Mg2RuGa (Imm2)

Mg2RuGa was built from Mg2RuIn (Imm2) by replacing In by Ga.

How was it computed?
Structure relaxed by r2SCAN in our DFT code. Relaxed separately: PBEsol (our DFT code).

Computing times, on virtual CPUs of a shared AMD EPYC server
Method | k-points | One run
r2SCAN (our DFT code) | 11×11×11 | 66 s on 1 CPU
PBEsol (our DFT code) | 11×11×11 | 47 s on 1 CPU
SCAN (GPAW) | 11×11×11 | not given
HSE06 (our DFT code) | 9×9×9 | 79 s on 4 CPUs
PBEsol+DMFT (w2dynamics) | 12×12×12 | not given
One run is the wall time to compute the 4-atom cell from scratch, at fixed geometry with those k-points, plus any analysis of its bands, orbitals and charges, which differs between methods. DMFT's k-points and times are for primitive cells, which can have fewer atoms, and one run covers its bands and all the iterations of its loop.

The plasma energy is the unscreened one, from the bands' slopes on the Fermi surface, which was sampled on a fine grid of its own, and not on the k-mesh. It is not the plasmon's energy, which is shifted by transitions between bands. Among metals that have been measured, Drude fits to optical data mostly come within 10% of such values for simple and noble metals. They are up to about 40% lower for transition metals and their compounds, and lower still for strongly correlated ones. The mean over directions is a root mean square. The resistivity is only the part that phonons cause in a perfect, ordered crystal, by the Boltzmann equation with harmonic phonons and no thermal expansion. In tests, half of 74 compounds measured 1.1 to 2 times r2SCAN's value, or 1.2 to 2.1 times PBEsol's, in part from their defects. A quarter measured more, carbides often several times as much, and a few about a third less than was computed. The mean over directions is the inverse of the mean conductivity, and is near a polycrystal's value.

Where are the atoms?
The crystal is orthorhombic, Imm2 (No. 44), with a = 3.367 Å, b = 4.335 Å, c = 8.750 Å. Its sites are Mg 2a (0, 0, 0.991), 2b (1/2, 0, 0.264); Ru 2a (0, 0, 0.515); Ga 2b (0, 1/2, 0.231).

What does the calculation predict?
Method | Formation energy (eV/atom) | Volume per atom (Å³) | Resistivity from phonons at 300 K (mean over directions), in μΩ cm | Drude plasma energy (mean over directions), in eV
r2SCAN | −0.218 | 15.96 | 23.4 | 3.58
PBEsol | −0.172 | 15.84 | 24.7 | 3.47

It has no band gap in r2SCAN. It has none in HSE06 either. Local-orbital rev-vdW-DF2 in the program CP2K has no result, as it failed a test of convergence. The machine-learned potential SevenNet-0 has no result, as it relaxes the parent to another structure. Dynamical mean-field theory (PBEsol+DMFT in w2dynamics; U = 4.7 eV and J = 0.62 eV on Ru d) describes the paramagnet at 600 K. Such results depend on U and J. The paramagnet is a Fermi liquid. It has a mass enhancement of 1.1 and no large unscreened d moment.

What is known of its stability?
At 0 K, r2SCAN finds no imaginary vibration in a supercell of 256 atoms.